Crystal record: Sn2TiTaO6 (Pmm2)

Sn2TiTaO6 was modelled from Pb2BiTaO6 (Pmm2; itself made from PbTiO3 by substitution) by replacing Pb by Sn, then replacing Bi by Ti.

Method
VASP relaxed the cell in r2SCAN+rVV10, with PBE PAW potentials (O, Ti_sv, Sn_d, Ta_pv), a 520 eV cutoff, Gaussian smearing of 0.1 eV.

Computing times, on virtual CPUs of a shared Intel Xeon server
Method | k-points | One run
r2SCAN+rVV10 (VASP) | 9×4×6 | 3.3 min on 4 CPUs
revTPSS (VASP) | 9×4×6 | 5.6 min on 2 CPUs
One run is the wall time to compute the 10-atom cell from scratch, at fixed geometry with those k-points, plus any analysis of its bands, orbitals and charges, which differs between methods.

The cell's proportions changed by 38% as it relaxed. The density of states is a broadened average over interpolated bands, and can be 20% or more from the value at the Fermi level itself. A review of the runs doubts the band gap and density of states, as a missing or small moment may come from starting with too little spin, or none.

Structure
The crystal is orthorhombic (Pmm2). Its primitive cell in fractional coordinates:
a, b, c = 3.996, 8.008, 4.039 Å; α, β, γ = 90°, 90°, 90°
O 0.5 0.7491 0.5205
O 0 0 0.5255
O 0.5 0 0.9819
O 0.5 0.2509 0.5205
O 0 0.5 0.497
O 0.5 0.5 0.9811
Ta 0.5 0.5 0.4478
Sn 0 0.7719 0.8565
Sn 0 0.2281 0.8565
Ti 0.5 0 0.4324

Properties
Formation energy (eV/atom): r2SCAN+rVV10 gives −2.390
Volume per atom (Å³): r2SCAN+rVV10 gives 12.92
Density of states at E_F (states/eV per atom): r2SCAN+rVV10 gives 0.31

It has no band gap in r2SCAN+rVV10, and the states at the Fermi level are mainly Ti d and Ta d.